Relaxed structures: LiCrP2O7

In LiCrP2O7, one O atom in 28 (site 1 of 7) was replaced by N or As. All runs used one cell of 44 atoms, in which the atoms and the lattice relaxed.

LiCrP2O7 (P21), spin-polarized, relaxed in SOGGA (VASP):
{"group": "P2_1", "cell": {"a": 4.787, "b": 7.975, "c": 6.926, "beta": 108.71}, "sites": [["Cr", "2a", 0.2155, 0.872, 0.2287], ["Li", "2a", 0.1731, 0.5083, 0.1742], ["O", "2a", 0.0618, 0.0502, 0.355], ["O", "2a", 0.1297, 0.68, 0.3813], ["O", "2a", 0.1817, 0.3376, 0.9764], ["O", "2a", 0.2514, 0.0219, 0.0117], ["O", "2a", 0.3946, 0.6909, 0.109], ["O", "2a", 0.3996, 0.4347, 0.5869], ["O", "2a", 0.4034, 0.7269, 0.7463], ["P", "2a", 0.2106, 0.5894, 0.5865], ["P", "2a", 0.4017, 0.1929, 0.0211]]}

LiCrP2O7 (P21), spin-polarized, relaxed in r2SCAN+rVV10 (our DFT code):
{"group": "P2_1", "cell": {"a": 4.764, "b": 7.946, "c": 6.926, "beta": 109.4}, "sites": [["Cr", "2a", 0.2182, 0.8727, 0.2293], ["Li", "2a", 0.181, 0.5048, 0.1803], ["O", "2a", 0.0731, 0.0535, 0.3603], ["O", "2a", 0.1259, 0.6805, 0.3801], ["O", "2a", 0.1868, 0.339, 0.976], ["O", "2a", 0.2496, 0.0234, 0.0103], ["O", "2a", 0.3861, 0.4335, 0.5854], ["O", "2a", 0.3935, 0.6895, 0.1081], ["O", "2a", 0.398, 0.7253, 0.7464], ["P", "2a", 0.2012, 0.59, 0.584], ["P", "2a", 0.4036, 0.1927, 0.0205]]}

LiCrP2O7 (P21), spin-polarized, relaxed in HSE06 (our DFT code):
{"group": "P2_1", "cell": {"a": 4.809, "b": 8.048, "c": 6.922, "beta": 108.31}, "sites": [["Cr", "2a", 0.2135, 0.8721, 0.228], ["Li", "2a", 0.1741, 0.5129, 0.1678], ["O", "2a", 0.0487, 0.0456, 0.3543], ["O", "2a", 0.1374, 0.6775, 0.3824], ["O", "2a", 0.1815, 0.3349, 0.9806], ["O", "2a", 0.2497, 0.0257, 0.0138], ["O", "2a", 0.3984, 0.6942, 0.1055], ["O", "2a", 0.4055, 0.7228, 0.7454], ["O", "2a", 0.4081, 0.4378, 0.5863], ["P", "2a", 0.2173, 0.588, 0.5855], ["P", "2a", 0.4002, 0.1932, 0.0244]]}

N substituting for O (site 1 of 7) in LiCrP2O7 (P21), 1 in 28, spin-polarized, relaxed in r2SCAN (our DFT code):
44
Lattice="2.5519 0.005 6.5571 -0.0113 8.015 0.0106 -9.6141 0.0133 -0.0051" pbc="T T T"
O -8.441 0.212 0.084
O -3.625 0.208 0.079
P -7.735 1.565 0.146
P -2.921 1.557 0.143
O -5.744 6.722 0.137
O -0.925 6.698 0.132
O -7.951 5.566 0.69
O -3.136 5.561 0.713
Li -9.145 4.125 1.107
Li -4.345 4.094 1.141
Cr -4.304 7.004 1.5
Cr 0.488 7.048 1.54
O -7.331 1.817 1.67
O -2.501 1.81 1.669
O -5.314 0.444 2.305
N -0.551 0.154 2.43
O -0.187 5.41 2.486
O -5.048 5.457 2.498
P -6.739 0.73 2.708
P -1.994 0.721 2.746
O -7.611 7.493 2.688
O -2.945 7.535 2.793
O -4.232 3.511 3.845
P -5.129 4.74 3.836
P -0.309 4.715 3.832
O 0.57 3.473 3.866
O -6.836 1.439 4.05
O -2.042 1.491 4.053
O -6.556 4.424 4.213
O -1.745 4.422 4.194
O -4.558 5.82 4.885
O 0.247 5.797 4.891
Cr -7.587 3.001 5.056
Cr -2.784 3.018 5.058
Li -2.713 0.097 5.424
Li 2.086 0.069 5.407
O 0.896 1.543 5.865
O -3.921 1.559 5.862
O -6.129 2.718 6.408
O -1.312 2.716 6.409
P -4.144 5.574 6.412
P 0.671 5.558 6.413
O -3.422 4.23 6.48
O 1.367 4.202 6.485

N substituting for O (site 1 of 7) in LiCrP2O7 (P21), 1 in 28, spin-polarized, relaxed in PBEsol (our DFT code):
44
Lattice="2.5848 0.0066 6.573 -0.0115 8.0024 0.0127 -9.6311 0.0136 -0.0468" pbc="T T T"
O -8.441 0.19 0.061
O -3.623 0.193 0.071
P -7.748 1.564 0.113
P -2.932 1.56 0.135
O -5.727 6.702 0.116
O -0.895 6.678 0.123
O -7.958 5.562 0.676
O -3.132 5.56 0.724
Li -9.166 4.129 1.051
Li -4.363 4.097 1.105
Cr -4.307 6.991 1.489
O -7.35 1.841 1.642
Cr 0.474 7.055 1.557
O -2.528 1.835 1.667
O -5.341 0.425 2.26
N -0.576 0.143 2.354
O -5.044 5.449 2.48
O -0.168 5.414 2.488
P -6.765 0.732 2.672
P -2.001 0.715 2.722
O -7.664 7.488 2.657
O -2.994 7.536 2.791
O -4.19 3.502 3.834
P -5.101 4.73 3.831
P -0.273 4.711 3.844
O 0.624 3.473 3.874
O -6.835 1.438 4.027
O -2.008 1.482 4.047
O -6.533 4.406 4.213
O -1.716 4.403 4.201
O -4.529 5.829 4.872
O 0.275 5.811 4.9
Cr -7.574 2.994 5.03
Cr -2.757 3.004 5.045
Li -2.671 0.099 5.427
Li 2.133 0.085 5.448
O -3.899 1.554 5.836
O 0.926 1.544 5.868
O -6.131 2.709 6.383
O -1.304 2.715 6.4
P -4.116 5.564 6.405
P 0.707 5.552 6.425
O -3.406 4.202 6.465
O 1.387 4.178 6.494

N substituting for O (site 1 of 7) in LiCrP2O7 (P21), 1 in 28, spin-polarized, relaxed in SOGGA (VASP):
44
Lattice="2.5704 0.0066 6.557 -0.0111 7.9828 0.0124 -9.6134 0.013 -0.0326" pbc="T T T"
O -8.422 0.185 0.069
O -3.614 0.188 0.072
P -7.73 1.559 0.119
P -2.923 1.555 0.135
O -5.72 6.69 0.128
O -0.896 6.665 0.129
O -7.951 5.544 0.69
O -3.132 5.542 0.731
Li -9.156 4.11 1.074
Li -4.361 4.08 1.12
Cr -4.298 6.974 1.493
O -7.335 1.838 1.648
Cr 0.476 7.035 1.552
O -2.523 1.833 1.667
O -5.321 0.434 2.264
N -0.567 0.149 2.351
O -5.046 5.441 2.482
O -0.18 5.406 2.483
P -6.747 0.732 2.676
P -1.991 0.716 2.72
O -7.64 7.464 2.662
O -2.982 7.514 2.792
O -4.2 3.489 3.832
P -5.107 4.721 3.831
P -0.288 4.701 3.838
O 0.605 3.46 3.866
O -6.821 1.439 4.03
O -2.002 1.484 4.044
O -6.541 4.402 4.211
O -1.733 4.4 4.194
O -4.534 5.816 4.872
O 0.263 5.798 4.893
Cr -7.57 2.986 5.031
Cr -2.761 2.996 5.039
Li -7.486 0.091 5.393
Li -2.669 0.091 5.408
O -3.894 1.546 5.828
O 0.922 1.536 5.854
O -6.124 2.706 6.374
O -1.306 2.712 6.384
P -4.122 5.549 6.403
P 0.693 5.537 6.417
O -3.412 4.188 6.462
O 1.373 4.163 6.484

N substituting for O (site 1 of 7) in LiCrP2O7 (P21), 1 in 28, spin-polarized, relaxed in r2SCAN+rVV10 (our DFT code):
44
Lattice="2.4996 -0.0032 6.5261 -0.0013 7.9079 -0.0032 -9.5525 0.0012 0.0476" pbc="T T T"
O -8.37 0.163 0.101
O -3.615 0.172 0.078
P -2.899 1.512 0.13
P -7.669 1.516 0.162
O -5.735 6.633 0.195
O -0.962 6.648 0.189
O -3.149 5.439 0.729
O -7.941 5.456 0.737
Li -9.094 4.005 1.224
Li -4.344 3.985 1.198
Cr -4.271 6.892 1.518
Cr 0.462 6.99 1.553
O -7.23 1.779 1.676
O -2.461 1.77 1.652
N -0.378 0.446 2.327
O -5.227 0.434 2.393
O -5.048 5.377 2.512
O -0.257 5.418 2.502
P -6.671 0.708 2.74
P -1.921 0.699 2.724
O -7.517 7.349 2.702
O -2.8 7.364 2.717
O -4.26 3.424 3.849
O 0.515 3.446 3.826
P -5.142 4.665 3.85
P -0.364 4.686 3.831
O -6.806 1.417 4.075
O -2.026 1.407 4.062
O -6.575 4.373 4.224
O -1.798 4.388 4.195
O -4.572 5.739 4.903
O 0.204 5.754 4.896
Cr -7.575 2.945 5.074
Cr -2.798 2.95 5.053
Li -7.496 0.021 5.395
Li -2.752 0.015 5.37
O -3.919 1.491 5.83
O 0.856 1.484 5.807
O -6.115 2.666 6.411
O -1.33 2.675 6.384
P -4.181 5.473 6.436
P 0.614 5.478 6.418
O -3.455 4.13 6.487
O 1.331 4.136 6.468

As substituting for O (site 1 of 7) in LiCrP2O7 (P21), 1 in 28, spin-polarized, relaxed in r2SCAN (our DFT code):
44
Lattice="2.561 0.0213 6.6083 -0.09 8.0447 0.0617 -9.8063 0.1069 0.0572" pbc="T T T"
O -3.749 0.256 0.023
O -8.575 0.295 0.148
P -3.034 1.601 0.114
O -1.029 6.721 0.229
O -5.987 6.847 0.19
P -7.911 1.663 0.274
O -8.128 5.557 0.682
O -3.266 5.591 0.721
Li -4.466 4.135 1.15
Li -9.389 4.222 1.182
Cr -4.51 7.067 1.511
Cr -9.258 7.062 1.606
O -2.739 1.877 1.667
O -7.472 1.872 1.797
O -5.38 0.53 2.359
O -0.154 5.376 2.554
O -5.243 5.535 2.551
O -7.685 7.515 2.74
O -3.078 7.53 2.685
P -6.809 0.772 2.798
P -2.295 0.824 2.805
As -0.138 0.541 3.055
O -4.406 3.632 3.932
P -0.341 4.707 3.906
P -5.316 4.848 3.909
O 0.56 3.482 4.003
O -2.694 1.502 4.101
O -6.977 1.46 4.157
O -1.794 4.392 4.169
O -6.73 4.513 4.328
O -4.725 5.936 4.946
O 0.167 5.807 4.978
Cr -2.961 3.128 5.122
Cr -7.777 3.112 5.214
Li 2.122 0.124 5.563
Li -2.954 0.28 5.6
O 0.875 1.595 6.017
O -4.084 1.758 6.068
O -1.393 2.771 6.357
O -3.483 4.391 6.524
P 0.584 5.596 6.515
P -4.309 5.673 6.472
O -6.344 2.803 6.606
O 1.321 4.25 6.571

As substituting for O (site 1 of 7) in LiCrP2O7 (P21), 1 in 28, spin-polarized, relaxed in PBEsol (our DFT code):
44
Lattice="2.58 0.0102 6.6121 -0.0967 8.016 0.0507 -9.8171 0.1146 0.0331" pbc="T T T"
O -3.759 0.241 0.02
O -8.575 0.264 0.122
P -3.051 1.599 0.102
P -7.925 1.651 0.237
O -1.033 6.711 0.249
O -5.992 6.828 0.186
O -8.155 5.542 0.671
O -3.285 5.572 0.716
Li -4.494 4.125 1.128
Li -9.416 4.21 1.149
Cr -4.518 7.04 1.499
Cr -9.297 7.061 1.59
O -2.744 1.895 1.654
O -7.459 1.885 1.758
O -5.381 0.509 2.359
O -0.155 5.365 2.544
O -5.248 5.515 2.532
O -7.722 7.484 2.696
O -3.085 7.501 2.657
P -6.823 0.771 2.771
P -2.266 0.82 2.777
As -0.095 0.559 3.007
O -4.372 3.612 3.91
P -0.324 4.697 3.91
P -5.301 4.825 3.899
O 0.587 3.468 3.997
O -6.995 1.462 4.137
O -2.633 1.504 4.095
O -1.783 4.38 4.183
O -6.72 4.478 4.322
O -4.713 5.928 4.931
O 0.195 5.814 4.972
Cr -2.948 3.108 5.107
Cr -7.781 3.095 5.188
Li 2.138 0.118 5.577
Li -2.927 0.259 5.58
O 0.873 1.577 5.982
O -4.088 1.735 6.005
O -1.406 2.76 6.352
O -3.488 4.348 6.511
P -4.308 5.644 6.467
P 0.594 5.573 6.518
O -6.364 2.771 6.585
O 1.329 4.216 6.563

As substituting for O (site 1 of 7) in LiCrP2O7 (P21), 1 in 28, spin-polarized, relaxed in SOGGA (VASP):
44
Lattice="2.5659 0.0091 6.5978 -0.095 7.9958 0.0488 -9.797 0.1124 0.046" pbc="T T T"
O -3.748 0.235 0.022
O -8.556 0.257 0.129
P -3.04 1.594 0.102
P -7.905 1.644 0.241
O -5.983 6.813 0.199
O -1.035 6.7 0.253
O -8.147 5.524 0.683
O -3.285 5.554 0.719
Li -4.49 4.105 1.143
Li -9.405 4.19 1.169
Cr -4.506 7.02 1.501
Cr -9.279 7.041 1.597
O -2.732 1.89 1.653
O -7.439 1.88 1.761
O -5.36 0.511 2.366
O -0.17 5.358 2.538
O -5.244 5.503 2.532
O -7.699 7.459 2.698
O -3.066 7.476 2.653
P -6.804 0.769 2.774
P -2.25 0.817 2.774
As -0.076 0.565 3.005
O -4.379 3.594 3.909
P -0.34 4.689 3.903
P -5.302 4.812 3.899
O 0.569 3.457 3.988
O -6.979 1.462 4.14
O -2.62 1.503 4.09
O -1.799 4.376 4.179
O -6.724 4.472 4.319
O -4.713 5.912 4.931
O 0.183 5.803 4.963
Cr -2.95 3.098 5.103
Cr -7.773 3.084 5.186
Li 2.128 0.113 5.556
Li -2.92 0.249 5.565
O 0.87 1.569 5.968
O -4.082 1.722 5.996
O -1.408 2.755 6.34
O -3.494 4.329 6.511
P -4.313 5.627 6.466
P 0.58 5.558 6.508
O -6.356 2.764 6.576
O 1.315 4.202 6.55

As substituting for O (site 1 of 7) in LiCrP2O7 (P21), 1 in 28, spin-polarized, relaxed in r2SCAN+rVV10 (our DFT code):
44
Lattice="2.516 0.0239 6.5731 -0.0835 7.9865 0.0629 -9.7494 0.0985 0.1017" pbc="T T T"
P -3 1.584 0.118
O -8.522 0.284 0.184
O -1.03 6.687 0.242
O -5.961 6.805 0.226
P -7.85 1.647 0.305
O -8.095 5.506 0.724
O -3.257 5.534 0.741
Li -4.439 4.073 1.196
Li -9.336 4.166 1.247
Cr -4.474 7.01 1.526
Cr -9.202 7.01 1.648
O -2.716 1.867 1.672
O -7.417 1.869 1.828
O -5.32 0.54 2.387
O -0.181 5.346 2.539
O -5.234 5.495 2.555
O -3.027 7.452 2.689
P -6.751 0.769 2.827
P -2.27 0.814 2.809
O -7.612 7.448 2.769
As -0.117 0.548 3.064
O -4.442 3.583 3.944
P -0.386 4.68 3.889
P -5.331 4.815 3.913
O 0.5 3.444 3.988
O -2.695 1.488 4.098
O -1.845 4.382 4.142
O -6.927 1.455 4.185
O -6.754 4.503 4.322
O 0.126 5.776 4.962
O -4.735 5.898 4.951
Cr -2.974 3.103 5.115
Cr -7.756 3.086 5.227
Li 2.09 0.107 5.508
Li -2.958 0.252 5.565
O 0.868 1.574 5.995
O -4.065 1.727 6.069
O -1.395 2.764 6.322
O 1.286 4.216 6.547
O -3.495 4.349 6.527
P -4.322 5.629 6.478
P 0.545 5.557 6.497
O -1.202 0.266 6.601
O -6.314 2.798 6.597
